Crystal record: Li8Ni2Ge3 (R-3c)

The starting structure is that of Li8Zn2Ge3 (R3c), with Zn replaced by Ni.

VASP relaxed the atoms and the lattice in PBE, with PBE PAW potentials (Li_sv, Ni_pv, Ge_d), a 520 eV cutoff, Gaussian smearing of 0.1 eV and 5×5×5 k-points along the computed cell's own vectors. The spins are collinear and spin–orbit coupling is left out, so no moment has an orbital part. An atom's moment is the part within a sphere round it, so the atoms' moments needn't add up to the cell's.

Computing times, on virtual CPUs of a shared server
Method | k-points | Work | Runs | Total CPU time
PBE (VASP) | 5×5×5 | 1 cell of 26 atoms, relaxed | 4 | 4.6 h
A total includes any relaxation, mostly from another method's geometry, and further runs for band edges, spin states, other properties or references, whose cells and meshes can differ.

The PBE formation energy is against the pure elements, each relaxed by the same method, and has no fitted corrections. In a test on known compounds, such values lay typically 0.05 eV per atom from measured enthalpies, and over 0.18 in one case of ten. It doesn't show whether the crystal is stable against other compounds.

The crystal is trigonal, R-3c (No. 167, hexagonal axes), with a = 7.224 Å, c = 24.407 Å. These and the sites are of the conventional cell, and the computed one has 26 atoms.

Element | Site | Position | Spin moment in PBE (μB)
Li | 36f | 0.0160, 0.3592, 0.1962 | 0.00
Li | 12c | 0, 0, 0.1957 | 0.00
Ni | 12c | 0, 0, 0.0903 | 0.00
Ge | 18e | 0, 0.6634, 1/4 | 0.00

Property | Method and value
Net spin moment of the 26-atom cell | PBE gives 0.00 μB
Formation energy | PBE gives −0.310 eV/atom
Volume | PBE gives 14.14 Å³ per atom

In PBE the state given has no atom with a moment of 0.1 μB or more, and no gap or one of under 0.1 eV. Its spins started with sizes of 1.5 μB on Ni. The crystal was first relaxed from a start with parallel spins, and two other patterns of signs were then tried at that geometry. Both ended with much the same moments as the first. An order that wasn't tried may lie lower. The relaxation kept the symmetry of the atoms and their starting spins. Any distortions of under 0.02 Å were then averaged out. The crystal started in the space group R3c and ended in R-3c.